Relaxed structures: CdHg3Te4

Films of CdHg3Te4 with (11-20) faces were cut to different thicknesses. Each has the bulk's composition, and bare surfaces. Indices refer to the conventional cell of the ordered crystal (R3m). On the cubic axes of the simpler crystal in which Cd and Hg aren't told apart, (11-20) is of the type {110}. The in-plane lattice was held at the bulk's, and all atoms relaxed.

The (11-20) surface of CdHg3Te4 (R3m), 4.6 Å film, relaxed in r2SCAN:
16
Lattice="15.3874 0.0013 0 -1.4055 7.9293 0 0 0 15.3023" pbc="T T F"
Te 0.793 1.72 6.236
Te 11.986 3.686 6.238
Te 7.791 5.662 6.238
Te 3.591 7.63 6.25
Cd 3.391 1.74 7.29
Hg 14.58 3.781 7.284
Hg 10.392 5.74 7.281
Hg 6.197 7.709 7.291
Hg 11.094 1.776 8.021
Hg 6.899 3.745 8.011
Cd 2.688 5.705 8.012
Hg 13.878 7.746 8.018
Te 8.494 1.697 9.064
Te 4.294 3.666 9.052
Te 0.09 5.685 9.066
Te 11.283 7.651 9.064

The (11-20) surface of CdHg3Te4 (R3m), 4.6 Å film, relaxed in PBEsol:
16
Lattice="15.2322 0 0 -1.3919 7.8531 0 0 0 15.3023" pbc="T T F"
Te 0.787 1.698 6.241
Te 11.866 3.647 6.246
Te 7.709 5.602 6.246
Te 3.549 7.56 6.249
Cd 3.358 1.731 7.292
Hg 14.44 3.742 7.28
Hg 10.287 5.686 7.277
Hg 6.129 7.636 7.284
Hg 10.983 1.759 8.025
Hg 6.825 3.709 8.018
Cd 2.662 5.658 8.01
Hg 13.744 7.668 8.023
Te 8.405 1.676 9.056
Te 4.245 3.633 9.053
Te 0.091 5.625 9.062
Te 11.17 7.574 9.056

The (11-20) surface of CdHg3Te4 (R3m), 6.9 Å film, relaxed in r2SCAN:
24
Lattice="15.3874 0.0013 0 -1.4055 7.9293 0 0 0 17.6046" pbc="T T F"
Te 0.711 1.487 6.279
Te 11.877 3.475 6.29
Te 7.694 5.472 6.293
Te 3.467 7.42 6.315
Cd 3.393 1.739 7.003
Hg 14.558 3.696 6.993
Hg 10.377 5.709 7.012
Hg 6.142 7.674 7.02
Hg 0.177 0.342 8.802
Te 8.49 1.69 8.802
Hg 11.338 2.289 8.802
Te 4.308 3.663 8.802
Hg 7.188 4.294 8.802
Te 0.059 5.644 8.802
Cd 2.882 6.163 8.802
Te 11.3 7.649 8.802
Cd 3.393 1.739 10.602
Hg 14.558 3.696 10.611
Hg 10.377 5.709 10.593
Hg 6.142 7.674 10.585
Te 0.711 1.487 11.325
Te 11.877 3.475 11.315
Te 7.694 5.472 11.312
Te 3.467 7.42 11.29

The (11-20) surface of CdHg3Te4 (R3m), 6.9 Å film, relaxed in PBEsol:
24
Lattice="15.2322 0 0 -1.3919 7.8531 0 0 0 17.6046" pbc="T T F"
Te 0.702 1.465 6.303
Te 11.757 3.44 6.313
Te 7.612 5.416 6.316
Te 3.431 7.351 6.331
Cd 3.355 1.722 7.032
Hg 14.416 3.659 7.013
Hg 10.271 5.655 7.031
Hg 6.084 7.604 7.038
Hg 0.173 0.309 8.802
Te 8.407 1.685 8.802
Hg 11.221 2.254 8.802
Te 4.26 3.645 8.802
Hg 7.091 4.233 8.802
Te 0.072 5.592 8.802
Cd 2.861 6.129 8.802
Te 11.19 7.582 8.802
Cd 3.355 1.722 10.573
Hg 14.416 3.659 10.592
Hg 10.271 5.655 10.574
Hg 6.084 7.604 10.566
Te 0.702 1.465 11.301
Te 11.757 3.44 11.292
Te 7.612 5.416 11.288
Te 3.431 7.351 11.274

The (11-20) surface of CdHg3Te4 (R3m), 9.2 Å film, relaxed in r2SCAN:
32
Lattice="15.3874 0.0013 0 -1.4055 7.9293 0 0 0 19.9069" pbc="T T F"
Te 0.72 1.63 6.171
Te 11.97 3.637 6.186
Te 7.741 5.571 6.212
Te 3.506 7.485 6.256
Cd 3.342 1.686 7.141
Hg 14.595 3.755 7.2
Hg 10.364 5.7 7.195
Hg 6.127 7.655 7.193
Hg 11.202 1.907 8.19
Hg 15.347 0.003 8.284
Hg 7.059 3.887 8.298
Cd 2.822 6.079 8.582
Te 4.269 3.617 8.917
Te 8.497 1.588 9.007
Te 0.045 5.632 9.042
Te 11.241 7.576 9.03
Te 0.748 1.668 10.865
Te 11.944 3.611 10.877
Te 7.795 5.553 10.899
Te 3.566 7.582 10.99
Cd 3.524 2.114 11.324
Hg 14.645 3.968 11.623
Hg 6.356 7.852 11.609
Hg 10.499 5.872 11.716
Hg 11.066 1.735 12.712
Hg 6.83 3.69 12.714
Hg 13.892 7.719 12.707
Cd 2.639 5.651 12.766
Te 8.443 1.607 13.695
Te 4.209 3.521 13.65
Te 0.018 5.595 13.736
Te 11.268 7.602 13.721

The (11-20) surface of CdHg3Te4 (R3m), 9.2 Å film, relaxed in PBEsol:
32
Lattice="15.2322 0 0 -1.3919 7.8531 0 0 0 19.9069" pbc="T T F"
Te 0.707 1.548 6.235
Te 11.812 3.53 6.245
Te 7.642 5.473 6.258
Te 3.46 7.397 6.276
Cd 3.314 1.663 7.165
Hg 14.424 3.673 7.171
Hg 10.253 5.626 7.178
Hg 6.072 7.572 7.173
Hg 11.126 2.004 8.444
Hg 0.025 0.068 8.472
Hg 6.988 3.983 8.497
Cd 2.81 6.026 8.605
Te 4.209 3.58 8.935
Te 8.38 1.586 8.98
Te 0.055 5.539 8.999
Te 11.132 7.483 9.009
Te 0.751 1.612 10.908
Te 11.828 3.556 10.898
Te 7.684 5.512 10.927
Te 3.513 7.506 10.972
Cd 3.506 2.1 11.302
Hg 7.684 0.056 11.41
Hg -0.671 3.995 11.435
Hg 10.43 5.931 11.463
Hg 10.949 1.7 12.729
Hg 6.768 3.645 12.734
Cd 2.618 5.59 12.742
Hg 13.728 7.6 12.736
Te 8.338 1.546 13.648
Te 4.156 3.471 13.631
Te 0.011 5.474 13.672
Te 11.116 7.456 13.661

The (11-20) surface of CdHg3Te4 (R3m), 11.5 Å film, relaxed in r2SCAN:
40
Lattice="15.3874 0.0013 0 -1.4055 7.9293 0 0 0 22.2092" pbc="T T F"
Te 0.688 1.472 6.236
Te 11.877 3.466 6.244
Te 7.682 5.449 6.255
Te 3.457 7.392 6.276
Hg 14.534 3.644 7.045
Cd 3.342 1.65 7.063
Hg 10.34 5.639 7.059
Hg 6.111 7.603 7.066
Hg 0.088 0.164 8.646
Hg 11.269 2.136 8.64
Hg 7.09 4.122 8.654
Cd 2.85 6.076 8.696
Te 8.454 1.611 8.823
Te 4.257 3.596 8.813
Te 0.046 5.573 8.829
Te 11.255 7.568 8.83
Hg 7.726 0.062 11.105
Te 0.742 1.543 11.105
Cd 3.546 2.086 11.105
Te 11.902 3.516 11.105
Hg -0.687 4.008 11.105
Te 7.717 5.509 11.105
Hg 10.526 6.008 11.105
Te 3.502 7.504 11.105
Te 8.454 1.611 13.386
Te 4.257 3.596 13.396
Te 0.046 5.573 13.38
Te 11.255 7.568 13.379
Cd 2.85 6.076 13.514
Hg 0.088 0.164 13.563
Hg 11.269 2.136 13.569
Hg 7.09 4.122 13.555
Cd 3.342 1.65 15.146
Hg 6.111 7.603 15.143
Hg 14.534 3.644 15.164
Hg 10.34 5.639 15.15
Te 3.457 7.392 15.933
Te 0.688 1.472 15.973
Te 11.877 3.466 15.965
Te 7.682 5.449 15.955

The (11-20) surface of CdHg3Te4 (R3m), 11.5 Å film, relaxed in PBEsol:
40
Lattice="15.2322 0 0 -1.3919 7.8531 0 0 0 22.2092" pbc="T T F"
Te 0.682 1.449 6.281
Te 11.755 3.426 6.29
Te 7.599 5.391 6.3
Te 3.419 7.322 6.318
Cd 3.308 1.637 7.11
Hg 14.392 3.609 7.078
Hg 10.236 5.586 7.092
Hg 6.053 7.535 7.102
Hg 0.088 0.153 8.678
Hg 11.156 2.111 8.674
Hg 7.009 4.076 8.686
Cd 2.823 6.027 8.72
Te 4.211 3.57 8.844
Te 8.371 1.599 8.851
Te 0.05 5.52 8.853
Te 11.143 7.496 8.855
Hg 7.647 0.059 11.105
Te 0.731 1.525 11.105
Cd 3.503 2.063 11.105
Te 11.784 3.482 11.105
Hg -0.676 3.971 11.105
Te 7.638 5.454 11.105
Hg 10.418 5.949 11.105
Te 3.466 7.435 11.105
Te 8.371 1.599 13.359
Te 4.211 3.57 13.365
Te 0.05 5.52 13.356
Te 11.143 7.496 13.354
Hg 0.088 0.153 13.531
Hg 11.156 2.111 13.535
Hg 7.009 4.076 13.523
Cd 2.823 6.027 13.489
Cd 3.308 1.637 15.099
Hg 14.392 3.609 15.131
Hg 10.236 5.586 15.117
Hg 6.053 7.535 15.107
Te 0.682 1.449 15.928
Te 11.755 3.426 15.92
Te 7.599 5.391 15.909
Te 3.419 7.322 15.892
